Relaxed structures: K4ThO4

One point defect at a time was put into K4ThO4: K vacancy (5-fold site); Th-on-K antisite (4-fold site); O interstitial. The perfect cell has 27 atoms. Its lattice was held, and the atoms relaxed.

K4ThO4 (C2/m), relaxed in r2SCAN:
{"group": "C2/m", "cell": {"a": 12.832, "b": 3.754, "c": 9.108, "beta": 120.86}, "sites": [["K", "4i", 0.1277, 0.5, 0.4029], ["K", "4i", 0.2082, 0, 0.8232], ["O", "4i", 0.0682, 0.5, 0.9047], ["O", "4i", 0.1801, 0, 0.2561], ["Th", "2a", 0, 0, 0]]}

K4ThO4 (C2/m), relaxed in PBEsol:
{"group": "C2/m", "cell": {"a": 12.777, "b": 3.734, "c": 9.084, "beta": 120.88}, "sites": [["K", "4i", 0.1273, 0.5, 0.4005], ["K", "4i", 0.2093, 0, 0.8229], ["O", "4i", 0.0679, 0.5, 0.9063], ["O", "4i", 0.1801, 0, 0.2562], ["Th", "2a", 0, 0, 0]]}

K4ThO4 (C2/m), relaxed in r2SCAN+rVV10:
{"group": "C2/m", "cell": {"a": 12.696, "b": 3.739, "c": 8.944, "beta": 120.19}, "sites": [["K", "4i", 0.1263, 0.5, 0.4077], ["K", "4i", 0.2077, 0, 0.8223], ["O", "4i", 0.0692, 0.5, 0.9025], ["O", "4i", 0.1795, 0, 0.2578], ["Th", "2a", 0, 0, 0]]}

A neutral K vacancy (5-fold site) in K4ThO4 (C2/m), 27-atom cell, spin-polarized, relaxed in r2SCAN:
26
Lattice="-6.4159 -5.6315 -0.0454 -6.4159 5.6315 -0.0454 4.7276 0 -7.7855" pbc="T T T"
Th 4.682 -0.006 -7.774
Th -1.734 1.883 -7.82
O -3.057 -3.753 -7.075
O -3.057 -0.002 -7.075
O -2.974 3.754 -6.99
K 1.239 -0.114 -6.578
K -5.177 1.991 -6.624
K -5.184 -1.877 -6.514
O -7.006 0.023 -5.887
O -0.644 -1.877 -5.814
O -0.59 1.854 -5.841
K -1.974 -3.747 -4.651
K -1.974 -0.008 -4.651
K -1.922 3.754 -4.646
K -6.019 -3.698 -3.181
K -6.019 -0.056 -3.181
K -6.232 3.754 -3.16
O -7.526 -1.877 -2.062
O -7.398 1.765 -2.066
O -0.982 0.112 -2.021
K -9.346 0.06 -1.458
K -2.93 1.817 -1.412
O -5.128 3.754 -0.775
O -5.191 -3.799 -0.738
O -5.191 0.044 -0.738
Th -6.427 -1.877 -0.051

A neutral K vacancy (5-fold site) in K4ThO4 (C2/m), 27-atom cell, spin-polarized, relaxed in PBEsol:
26
Lattice="-6.3883 -5.6004 -0.0409 -6.3883 5.6004 -0.0409 4.7126 0 -7.7665" pbc="T T T"
Th 4.667 -0.006 -7.755
Th -1.721 1.873 -7.796
O -3.032 -3.728 -7.065
O -3.032 -0.006 -7.065
O -2.95 3.734 -6.973
K 1.227 -0.113 -6.558
K -5.161 1.98 -6.598
K -5.172 -1.867 -6.492
O -6.972 0.024 -5.87
O -0.643 -1.867 -5.801
O -0.583 1.843 -5.83
K -1.955 -3.732 -4.661
K -1.955 -0.001 -4.661
K -1.897 3.734 -4.653
K -5.991 -3.681 -3.142
K -5.991 -0.053 -3.142
K -6.219 3.734 -3.121
O -7.359 1.749 -2.053
O -7.492 -1.867 -2.049
O -0.97 0.117 -2.012
K -9.289 0.065 -1.453
K -2.9 1.802 -1.412
O -5.117 3.734 -0.76
O -5.176 -3.768 -0.719
O -5.176 0.034 -0.719
Th -6.406 -1.867 -0.046

A neutral K vacancy (5-fold site) in K4ThO4 (C2/m), 27-atom cell, spin-polarized, relaxed in r2SCAN+rVV10:
26
Lattice="-6.3472 -5.6079 -0.096 -6.3472 5.6079 -0.096 4.6147 0 -7.6618" pbc="T T T"
Th -1.78 1.875 -7.746
Th 4.567 -0.006 -7.65
O -3.095 -3.733 -7.005
O -3.095 -0.005 -7.005
O -3.017 3.739 -6.915
K -5.176 1.977 -6.585
K -5.18 -1.869 -6.475
K 1.172 -0.108 -6.489
O -6.99 0.027 -5.864
O -0.643 1.842 -5.768
O -0.693 -1.869 -5.744
K -2.028 -3.722 -4.574
K -2.028 -0.016 -4.574
K -1.974 3.739 -4.574
K -5.949 -3.687 -3.237
K -5.949 -0.052 -3.237
K -6.15 3.739 -3.211
O -7.446 -1.869 -2.11
O -7.328 1.761 -2.114
O -0.981 0.108 -2.018
K -9.261 0.055 -1.52
K -2.914 1.815 -1.424
O -5.116 -3.788 -0.794
O -5.116 0.049 -0.794
O -5.056 3.739 -0.822
Th -6.346 -1.869 -0.108

A neutral Th-on-K antisite (4-fold site) in K4ThO4 (C2/m), 27-atom cell, spin-polarized, relaxed in r2SCAN:
27
Lattice="-6.4159 -5.6315 -0.0454 -6.4159 5.6315 -0.0454 4.7276 0 -7.7855" pbc="T T T"
Th -1.663 -1.912 -7.787
Th -1.663 1.912 -7.787
Th 4.681 0 -7.725
O -2.949 0 -7.253
O -3.029 -3.709 -7.195
O -3.029 3.709 -7.195
K 1.255 0 -6.393
K -5.156 -1.9 -6.324
K -5.156 1.9 -6.324
O -0.604 -1.84 -5.89
O -0.604 1.84 -5.89
O -6.977 0 -5.278
K -2.236 -3.589 -4.665
K -2.042 0 -4.661
K -2.236 3.589 -4.665
K -6.016 -3.875 -3.245
Th -6.215 0 -3.18
K -6.016 3.875 -3.245
O -7.255 -1.72 -2.302
O -7.255 1.72 -2.302
O -1.039 0 -1.865
K -2.907 -1.882 -1.542
K -9.471 0 -1.463
K -2.907 1.882 -1.542
O -5.185 0 -1.022
O -5.112 -3.831 -0.611
O -5.112 3.831 -0.611

A neutral Th-on-K antisite (4-fold site) in K4ThO4 (C2/m), 27-atom cell, spin-polarized, relaxed in r2SCAN+rVV10:
27
Lattice="-6.3472 -5.6079 -0.096 -6.3472 5.6079 -0.096 4.6147 0 -7.6618" pbc="T T T"
Th -8.122 0 -7.779
Th -1.704 -1.903 -7.71
Th -1.704 1.903 -7.71
O -2.994 0 -7.175
O -3.07 -3.689 -7.118
O -3.07 3.689 -7.118
K -5.134 -1.885 -6.311
K 1.204 0 -6.329
K -5.134 1.885 -6.311
O -0.636 -1.835 -5.819
O -0.636 1.835 -5.819
O -6.959 0 -5.323
K -2.272 -3.564 -4.599
K -2.049 0 -4.58
K -2.272 3.564 -4.599
K -5.969 -3.863 -3.284
K -5.969 3.863 -3.284
Th -6.174 0 -3.221
O -7.2 -1.718 -2.334
O -7.2 1.718 -2.334
O -1.053 0 -1.847
K -2.898 -1.885 -1.538
K -9.383 0 -1.524
K -2.898 1.885 -1.538
O -5.125 0 -1.077
O -5.04 -3.807 -0.667
O -5.04 3.807 -0.667

A neutral O interstitial in K4ThO4 (C2/m), 27-atom cell, spin-polarized, relaxed in r2SCAN:
{"group": "C2/m", "cell": {"a": 12.832, "b": 11.263, "c": 9.108, "beta": 120.86}, "sites": [["K", "4i", 0.1289, 0, 0.4044], ["K", "4i", 0.1982, 0.5, 0.8079], ["K", "8j", 0.1197, 0.3402, 0.4081], ["K", "8j", 0.2075, 0.1669, 0.822], ["O", "2d", 0, 0.5, 0.5], ["O", "4i", 0.0686, 0, 0.9047], ["O", "4i", 0.1797, 0.5, 0.2529], ["O", "8j", 0.0702, 0.3323, 0.91], ["O", "8j", 0.1743, 0.1683, 0.2538], ["Th", "2b", 0, 0.5, 0], ["Th", "4g", 0, 0.1671, 0]]}

A neutral O interstitial in K4ThO4 (C2/m), 27-atom cell, spin-polarized, relaxed in PBEsol:
{"group": "C2/m", "cell": {"a": 12.777, "b": 11.201, "c": 9.084, "beta": 120.88}, "sites": [["K", "4i", 0.1292, 0, 0.4023], ["K", "4i", 0.1938, 0.5, 0.8015], ["K", "8j", 0.1139, 0.3432, 0.4067], ["K", "8j", 0.2087, 0.1669, 0.8217], ["O", "2d", 0, 0.5, 0.5], ["O", "4i", 0.0677, 0, 0.9048], ["O", "4i", 0.1783, 0.5, 0.2511], ["O", "8j", 0.071, 0.3322, 0.9138], ["O", "8j", 0.1719, 0.169, 0.2527], ["Th", "2b", 0, 0.5, 0], ["Th", "4g", 0, 0.1671, 0]]}

A neutral O interstitial in K4ThO4 (C2/m), 27-atom cell, spin-polarized, relaxed in r2SCAN+rVV10:
{"group": "C2/m", "cell": {"a": 12.696, "b": 11.216, "c": 8.944, "beta": 120.19}, "sites": [["K", "4i", 0.128, 0, 0.4092], ["K", "4i", 0.1983, 0.5, 0.8086], ["K", "8j", 0.1201, 0.3395, 0.4125], ["K", "8j", 0.2067, 0.1673, 0.8211], ["O", "2d", 0, 0.5, 0.5], ["O", "4i", 0.069, 0, 0.9017], ["O", "4i", 0.1796, 0.5, 0.2538], ["O", "8j", 0.0709, 0.3322, 0.9077], ["O", "8j", 0.1743, 0.1679, 0.2552], ["Th", "2b", 0, 0.5, 0], ["Th", "4g", 0, 0.167, 0]]}
